Relaxed structures: CaPdCuGa2

Hydrostatic pressure was applied to CaPdCuGa2. The atoms and the lattice relaxed at each pressure.

CaPdCuGa2 (I-4m2), relaxed in r2SCAN (VASP):
{"group": "I-4m2", "cell": {"a": 4.319, "c": 9.894}, "sites": [["Ca", "2a", 0, 0, 0], ["Cu", "2d", 0, 0.5, 0.75], ["Ga", "4e", 0, 0, 0.3712], ["Pd", "2c", 0, 0.5, 0.25]]}

CaPdCuGa2 (I-4m2), relaxed in PBEsol (VASP):
{"group": "I-4m2", "cell": {"a": 4.248, "c": 10.007}, "sites": [["Ca", "2a", 0, 0, 0], ["Cu", "2d", 0, 0.5, 0.75], ["Ga", "4e", 0, 0, 0.3739], ["Pd", "2c", 0, 0.5, 0.25]]}

CaPdCuGa2 (I-4m2), at 2.5 GPa, relaxed in r2SCAN (VASP) (doubtful):
{"group": "I-4m2", "cell": {"a": 4.231, "c": 9.988}, "sites": [["Ca", "2a", 0, 0, 0], ["Cu", "2d", 0, 0.5, 0.75], ["Ga", "4e", 0, 0, 0.3746], ["Pd", "2c", 0, 0.5, 0.25]]}

CaPdCuGa2 (I-4m2), at 2.5 GPa, relaxed in PBEsol (VASP) (doubtful: it relaxed to a cell whose proportions differ from the given one's by over 8%):
{"group": "I-4m2", "cell": {"a": 4.072, "c": 10.472}, "sites": [["Ca", "2a", 0, 0, 0], ["Cu", "2d", 0, 0.5, 0.75], ["Ga", "4e", 0, 0, 0.3805], ["Pd", "2c", 0, 0.5, 0.25]]}

CaPdCuGa2 (I-4m2), at 5 GPa, relaxed in r2SCAN (VASP) (doubtful):
{"group": "I-4m2", "cell": {"a": 4.085, "c": 10.372}, "sites": [["Ca", "2a", 0, 0, 0], ["Cu", "2d", 0, 0.5, 0.75], ["Ga", "4e", 0, 0, 0.3799], ["Pd", "2c", 0, 0.5, 0.25]]}

CaPdCuGa2 (I-4m2), at 5 GPa, relaxed in PBEsol (VASP):
{"group": "I-4m2", "cell": {"a": 4.018, "c": 10.476}, "sites": [["Ca", "2a", 0, 0, 0], ["Cu", "2d", 0, 0.5, 0.75], ["Ga", "4e", 0, 0, 0.3821], ["Pd", "2c", 0, 0.5, 0.25]]}

CaPdCuGa2 (I-4m2), at 7.5 GPa, relaxed in r2SCAN (VASP):
{"group": "I-4m2", "cell": {"a": 4.036, "c": 10.38}, "sites": [["Ca", "2a", 0, 0, 0], ["Cu", "2d", 0, 0.5, 0.75], ["Ga", "4e", 0, 0, 0.3813], ["Pd", "2c", 0, 0.5, 0.25]]}

CaPdCuGa2 (I-4m2), at 7.5 GPa, relaxed in PBEsol (VASP):
{"group": "I-4m2", "cell": {"a": 3.969, "c": 10.487}, "sites": [["Ca", "2a", 0, 0, 0], ["Cu", "2d", 0, 0.5, 0.75], ["Ga", "4e", 0, 0, 0.3834], ["Pd", "2c", 0, 0.5, 0.25]]}

CaPdCuGa2 (I-4m2), at 10 GPa, relaxed in r2SCAN (VASP):
{"group": "I-4m2", "cell": {"a": 3.991, "c": 10.39}, "sites": [["Ca", "2a", 0, 0, 0], ["Cu", "2d", 0, 0.5, 0.75], ["Ga", "4e", 0, 0, 0.3825], ["Pd", "2c", 0, 0.5, 0.25]]}

CaPdCuGa2 (I-4m2), at 10 GPa, relaxed in PBEsol (VASP):
{"group": "I-4m2", "cell": {"a": 3.92, "c": 10.517}, "sites": [["Ca", "2a", 0, 0, 0], ["Cu", "2d", 0, 0.5, 0.75], ["Ga", "4e", 0, 0, 0.3849], ["Pd", "2c", 0, 0.5, 0.25]]}
